Relaxed structures: Nb3In

In Nb3In, every In atom was replaced by Ga, Rh or Sn. Each began in the structure of Nb3In, and the atoms and the lattice relaxed within its symmetry.

Nb3Ga (Pm-3n), relaxed in r2SCAN+SOC:
{"group": "Pm-3n", "cell": {"a": 5.164}, "sites": [["Ga", "2a", 0, 0, 0], ["Nb", "6d", 0, 0.25, 0.5]]}
